TiNb2Co4Ge4 (Imm2)

TiNb2Co4Ge4 was derived from Ti3Co4Ge4 (Immm) by replacing 66.7% of the Ti by Nb in an ordered pattern.

How was it computed?
Structure relaxed by r2SCAN in the program VASP. Relaxed separately: PBEsol (Quantum ESPRESSO) and the machine-learned potential MACE-MPA-0.

Computing times, on virtual CPUs of a shared AMD EPYC server
Method | k-points | One run
r2SCAN (VASP) | 9×9×9 | not given
r2SCAN (GPAW) | 9×9×9 | 43 min on 8 CPUs
PBEsol (Quantum ESPRESSO) | 9×9×9 | not given
MACE-MPA-0 | n/a | under 1 s on 1 CPU
One run is the wall time to compute the 11-atom cell from scratch, at fixed geometry with those k-points, plus any analysis of its bands, orbitals and charges, which differs between methods.

The properties listed below are for a state with no moment on Co. The density of states is a broadened average over interpolated bands, and can be 20% or more from the value at the Fermi level itself.

Where are the atoms?
The crystal is orthorhombic (Imm2). Its primitive cell in extended XYZ format, in Å:
11
Lattice="-3.7224 0 0 0 6.4873 0 1.8612 -3.2436 -6.2122" pbc="T T T"
Nb -1.861 3.244 -6.19
Nb -1.861 0 -4.648
Ti 0 3.244 -1.592
Co -1.861 5.171 -2.213
Co 0 -1.935 -4.002
Co -1.861 1.317 -2.213
Co 0 1.935 -4.002
Ge -1.861 4.544 -0.015
Ge -1.861 1.943 -0.015
Ge -1.861 3.244 -3.524
Ge 0 0 -2.647

What does the calculation predict?
Property | r2SCAN | PBEsol | MACE-MPA-0
Formation energy (eV/atom) | −0.369 | −0.471 | −0.408
Volume per atom (Å³) | 13.64 | 13.45 | 13.98
Bulk modulus (GPa) | n/a | n/a | 201
Density of states within 0.4 eV of E_F (states/eV per atom) | 0.63 | 0.70 | n/a

It has no band gap in r2SCAN, and the states at the Fermi level are mainly Co d.

What is known of its stability?
At 0 K, MACE-MPA-0 finds no imaginary vibration in a supercell of 44 atoms. Its r2SCAN energy of mixing from Ti3Co4Ge4 and Nb3Co4Ge4 in the Immm structure is −8 meV/atom.